Relaxed structures: Li3Cl2Br

In Li3Cl2Br, one Br atom in 8 (site 2 of 2) was replaced by S, Se or Te. All runs used one cell of 48 atoms, in which the atoms and the lattice relaxed.

S substituting for Br (site 2 of 2) in Li3Cl2Br (P3m1), 1 in 8, spin-polarized, relaxed in PBE (GPAW):
{"group": "P3m1", "cell": {"a": 7.984, "c": 19.503}, "sites": [["Br", "1a", 0, 0, 0.33], ["Br", "3d", 0.0001, 0.5, 0.3304], ["Br", "3d", 0.0008, 0.5004, 0.6702], ["Cl", "1a", 0, 0, 0.9996], ["Cl", "1c", "2/3", "1/3", 0.1592], ["Cl", "1c", "2/3", "1/3", 0.4994], ["Cl", "1c", "2/3", "1/3", 0.8394], ["Cl", "3d", 0.1663, 0.3327, 0.4988], ["Cl", "3d", 0.1667, 0.3335, 0.1591], ["Cl", "3d", 0.1671, 0.3342, 0.84], ["Cl", "3d", 0.5001, 0.0003, 0.9994], ["Li", "1a", 0, 0, 0.1219], ["Li", "1a", 0, 0, 0.4616], ["Li", "1a", 0, 0, 0.8005], ["Li", "1c", "2/3", "1/3", 0.2813], ["Li", "1c", "2/3", "1/3", 0.6215], ["Li", "1c", "2/3", "1/3", 0.9621], ["Li", "3d", 0.0008, 0.5004, 0.8036], ["Li", "3d", 0.1607, 0.3215, 0.6204], ["Li", "3d", 0.1666, 0.3331, 0.9622], ["Li", "3d", 0.1668, 0.3335, 0.2811], ["Li", "3d", 0.5, 0.0001, 0.4622], ["Li", "3d", 0.5001, 0.0001, 0.1218], ["S", "1a", 0, 0, 0.6759]]}

Se substituting for Br (site 2 of 2) in Li3Cl2Br (P3m1), 1 in 8, spin-polarized, relaxed in PBE (GPAW):
{"group": "P3m1", "cell": {"a": 7.998, "c": 19.566}, "sites": [["Br", "1a", 0, 0, 0.3301], ["Br", "3d", 0.0005, 0.5003, 0.6702], ["Br", "3d", 0.5001, 0.0001, 0.3293], ["Cl", "1a", 0, 0, 0.9997], ["Cl", "1c", "2/3", "1/3", 0.1592], ["Cl", "1c", "2/3", "1/3", 0.4988], ["Cl", "1c", "2/3", "1/3", 0.8396], ["Cl", "3d", 0.1665, 0.3331, 0.159], ["Cl", "3d", 0.1673, 0.3346, 0.497], ["Cl", "3d", 0.1684, 0.3367, 0.8419], ["Cl", "3d", 0.5005, 0.001, 0.0003], ["Li", "1a", 0, 0, 0.1217], ["Li", "1a", 0, 0, 0.4621], ["Li", "1a", 0, 0, 0.8076], ["Li", "1c", "2/3", "1/3", 0.2807], ["Li", "1c", "2/3", "1/3", 0.6211], ["Li", "1c", "2/3", "1/3", 0.9623], ["Li", "3d", 0.001, 0.5005, 0.8038], ["Li", "3d", 0.1662, 0.3324, 0.6179], ["Li", "3d", 0.1663, 0.3327, 0.2807], ["Li", "3d", 0.1673, 0.3346, 0.9636], ["Li", "3d", 0.5002, 0.0003, 0.1223], ["Li", "3d", 0.5005, 0.0011, 0.4605], ["Se", "1a", 0, 0, 0.6775]]}

Te substituting for Br (site 2 of 2) in Li3Cl2Br (P3m1), 1 in 8, spin-polarized, relaxed in PBE (GPAW):
{"group": "P3m1", "cell": {"a": 8.024, "c": 19.65}, "sites": [["Br", "1a", 0, 0, 0.3303], ["Br", "3d", 0.0006, 0.5003, 0.6698], ["Br", "3d", 0.5001, 0.0003, 0.3275], ["Cl", "1a", 0, 0, 0.9996], ["Cl", "1c", "2/3", "1/3", 0.1593], ["Cl", "1c", "2/3", "1/3", 0.4977], ["Cl", "1c", "2/3", "1/3", 0.84], ["Cl", "3d", 0.1662, 0.3323, 0.159], ["Cl", "3d", 0.169, 0.338, 0.494], ["Cl", "3d", 0.1703, 0.3406, 0.8449], ["Cl", "3d", 0.5011, 0.0021, 0.0019], ["Li", "1a", 0, 0, 0.1215], ["Li", "1a", 0, 0, 0.4631], ["Li", "1a", 0, 0, 0.8185], ["Li", "1c", "2/3", "1/3", 0.2799], ["Li", "1c", "2/3", "1/3", 0.6204], ["Li", "1c", "2/3", "1/3", 0.9626], ["Li", "3d", 0.0016, 0.5008, 0.8043], ["Li", "3d", 0.1655, 0.3311, 0.2803], ["Li", "3d", 0.1686, 0.3372, 0.9659], ["Li", "3d", 0.1744, 0.3487, 0.6139], ["Li", "3d", 0.5003, 0.0006, 0.1232], ["Li", "3d", 0.5013, 0.0026, 0.458], ["Te", "1a", 0, 0, 0.6793]]}
